Relaxed structures: Ni6InSn

One point defect at a time was put into Ni6InSn: C interstitial; B interstitial. The perfect cell has 24 atoms. Its lattice was held, and the atoms relaxed.

A neutral C interstitial in Ni6InSn (P-6m2), 24-atom cell, relaxed in r2SCAN:
{"group": "R3", "cell": {"a": 9.116, "c": 12.568}, "sites": [["C", "3a", 0, 0, 0.5882], ["In", "9b", 0.0017, 0.3376, 0.669], ["Ni", "9b", 0.0007, 0.1642, 0.5014], ["Ni", "9b", 0.0009, 0.8415, 0.3366], ["Ni", "9b", 0.0019, 0.1586, 0.1696], ["Ni", "9b", 0.1586, 0.002, 0.8369], ["Ni", "9b", 0.159, 0.158, 0.0036], ["Ni", "9b", 0.1668, 0.6671, 0.3381], ["Sn", "9b", 0.0062, 0.6706, 0.8376]]}

A neutral C interstitial in Ni6InSn (P-6m2), 24-atom cell, relaxed in PBEsol:
{"group": "R3", "cell": {"a": 9.087, "c": 12.527}, "sites": [["C", "3a", 0, 0, 0.5881], ["In", "9b", 0.0017, 0.3374, 0.669], ["Ni", "9b", 0.0007, 0.1645, 0.5013], ["Ni", "9b", 0.0009, 0.8414, 0.3366], ["Ni", "9b", 0.0018, 0.1588, 0.1696], ["Ni", "9b", 0.1588, 0.0019, 0.8369], ["Ni", "9b", 0.159, 0.1581, 0.0036], ["Ni", "9b", 0.1667, 0.6671, 0.3383], ["Sn", "9b", 0.006, 0.6704, 0.8377]]}

A neutral B interstitial in Ni6InSn (P-6m2), 24-atom cell, relaxed in r2SCAN:
{"group": "R3", "cell": {"a": 9.116, "c": 12.568}, "sites": [["B", "3a", 0, 0, 0.5888], ["In", "9b", 0.0026, 0.3352, 0.6675], ["Ni", "9b", 0.0003, 0.158, 0.169], ["Ni", "9b", 0.0005, 0.842, 0.004], ["Ni", "9b", 0.0015, 0.1675, 0.4982], ["Ni", "9b", 0.1575, 0.0007, 0.8372], ["Ni", "9b", 0.1581, 0.1579, 0.336], ["Ni", "9b", 0.1634, 0.6679, 0.3414], ["Sn", "9b", 0.0036, 0.667, 0.8391]]}

A neutral B interstitial in Ni6InSn (P-6m2), 24-atom cell, relaxed in PBEsol:
{"group": "R3", "cell": {"a": 9.087, "c": 12.527}, "sites": [["B", "3a", 0, 0, 0.5886], ["In", "9b", 0.0027, 0.3352, 0.6675], ["Ni", "9b", 0.0001, 0.1581, 0.169], ["Ni", "9b", 0.0006, 0.842, 0.004], ["Ni", "9b", 0.0015, 0.1681, 0.4981], ["Ni", "9b", 0.1577, 0.0006, 0.8371], ["Ni", "9b", 0.1582, 0.1579, 0.3361], ["Ni", "9b", 0.1631, 0.6679, 0.3416], ["Sn", "9b", 0.0034, 0.6667, 0.8392]]}
